Relaxed structures: PdSi

Films of PdSi with (010) faces were cut to different thicknesses. Each has the bulk's composition, and bare surfaces. The in-plane lattice was held at the bulk's, and all atoms relaxed.

The (010) surface of PdSi (Pnma), 3.5 Å film, relaxed in PBE (VASP):
8
Lattice="6.1939 0 0 0 5.6159 0 0 0 14.73" pbc="T T F"
Si 5.916 1.792 6.645
Si 3.375 4.6 6.645
Pd 1.885 2.758 6.741
Pd 1.212 5.566 6.741
Pd 4.982 0.05 7.989
Pd 4.309 2.858 7.989
Si 2.819 1.016 8.085
Si 0.278 3.824 8.085

The (010) surface of PdSi (Pnma), 5.2 Å film, relaxed in PBE (VASP):
12
Lattice="6.1939 0 0 0 5.6159 0 0 0 16.4601" pbc="T T F"
Si 5.887 1.826 6.66
Pd 1.911 2.75 6.668
Si 3.404 4.634 6.66
Pd 1.186 5.558 6.668
Pd 5 0.034 8.23
Si 2.663 1.032 8.23
Pd 4.291 2.842 8.23
Si 0.433 3.84 8.23
Si 5.887 1.826 9.8
Pd 1.911 2.75 9.792
Si 3.404 4.634 9.8
Pd 1.186 5.558 9.792

The (010) surface of PdSi (Pnma), 6.9 Å film, relaxed in PBE (VASP):
16
Lattice="6.1939 0 0 0 5.6159 0 0 0 18.1901" pbc="T T F"
Si 5.859 1.818 6.64
Si 3.432 4.626 6.64
Pd 1.912 2.761 6.695
Pd 1.185 5.569 6.695
Si 2.684 1.021 8.192
Si 0.413 3.829 8.192
Pd 4.984 0.029 8.262
Pd 4.307 2.837 8.262
Pd 1.887 2.779 9.928
Pd 1.21 5.587 9.928
Si 5.781 1.787 9.998
Si 3.51 4.595 9.998
Pd 5.009 0.047 11.495
Pd 4.282 2.855 11.495
Si 2.762 0.99 11.55
Si 0.335 3.798 11.55

The (010) surface of PdSi (Pnma), 8.7 Å film, relaxed in PBE (VASP):
20
Lattice="6.1939 0 0 0 5.6159 0 0 0 19.9201" pbc="T T F"
Si 5.865 1.819 6.633
Si 3.426 4.627 6.633
Pd 1.921 2.756 6.699
Pd 1.176 5.564 6.699
Si 2.672 1.012 8.205
Si 0.425 3.82 8.205
Pd 4.99 0.027 8.268
Pd 4.301 2.835 8.268
Si 5.776 1.818 9.96
Pd 1.891 2.788 9.96
Si 3.514 4.626 9.96
Pd 1.206 5.596 9.96
Pd 4.99 0.027 11.652
Si 2.672 1.012 11.715
Pd 4.301 2.835 11.652
Si 0.425 3.82 11.715
Pd 1.921 2.756 13.221
Pd 1.176 5.564 13.221
Si 5.865 1.819 13.287
Si 3.426 4.627 13.287
